Ca6SiGeN6 (R3)

Ca6SiGeN6 was derived from Ca3GeN3 (R-3) by replacing 50% of the Ge by Si in an ordered pattern.

Method
The geometry is from r2SCAN (VASP, 520 eV cutoff) under symmetry constraints. Single-point runs followed with the hybrid HSE06 (VASP). Values from PBEsol (VASP) follow a separate relaxation.

Computing times, on virtual CPUs of a shared Intel Xeon server
Method | k-points | One run
r2SCAN (VASP) | 4×4×4 | 3.5 min on 2 CPUs
PBEsol (VASP) | 4×4×4 | 3.1 min on 1 CPU
mBJ (VASP) | 4×4×4 | 7.3 min on 1 CPU
HSE06 (VASP) | 3×3×3 | 2.5 min on 16 CPUs
DD-r2SCANH (VASP) | 3×3×3 | 2.8 min on 16 CPUs
One run is the wall time to compute the 14-atom cell from scratch, at fixed geometry with those k-points, plus any analysis of its bands, orbitals and charges, which differs between methods. One run of DD-r2SCANH (VASP) leaves out the run for its permittivity.

Structure
The crystal is trigonal (R3). Its primitive cell in fractional coordinates:
a, b, c = 6.099, 6.099, 6.099 Å; α, β, γ = 96.89°, 96.89°, 96.89°
N 0.7409 0.8662 0.4802
N 0.2697 0.146 0.5114
N 0.4802 0.7409 0.8662
N 0.5114 0.2697 0.146
N 0.8662 0.4802 0.7409
N 0.146 0.5114 0.2697
Ca 0.2233 0.4049 0.8918
Ca 0.7794 0.5982 0.1055
Ca 0.8918 0.2233 0.4049
Ca 0.1055 0.7794 0.5982
Ca 0.4049 0.8918 0.2233
Ca 0.5982 0.1055 0.7794
Si 0.3601 0.3601 0.3601
Ge 0.6224 0.6224 0.6224

Properties
Property | Method and value
Band gap (eV) | r2SCAN gives 0.77, HSE06 gives 1.22, PBEsol gives 0.59
Formation energy (eV/atom) | r2SCAN gives −1.155, PBEsol gives −1.088
Volume per atom (Å³) | r2SCAN gives 15.82, PBEsol gives 15.53
Bulk modulus (GPa) | r2SCAN gives 87, PBEsol gives 85

In r2SCAN the gap is indirect; the valence edge is mainly N p; the conduction edge is mainly Ca d and N p. mBJ in the program VASP disagrees on the band gap, giving 1.96 eV. Local-orbital LDA in the program SIESTA disagrees on the formation energy, giving −1.498 eV/atom.

Stability
At 0 K, PBEsol finds no imaginary vibration at the zone centre. Its r2SCAN energy of mixing from Ca3GeN3 and Ca3SiN3 in the R-3 structure is −7 meV/atom.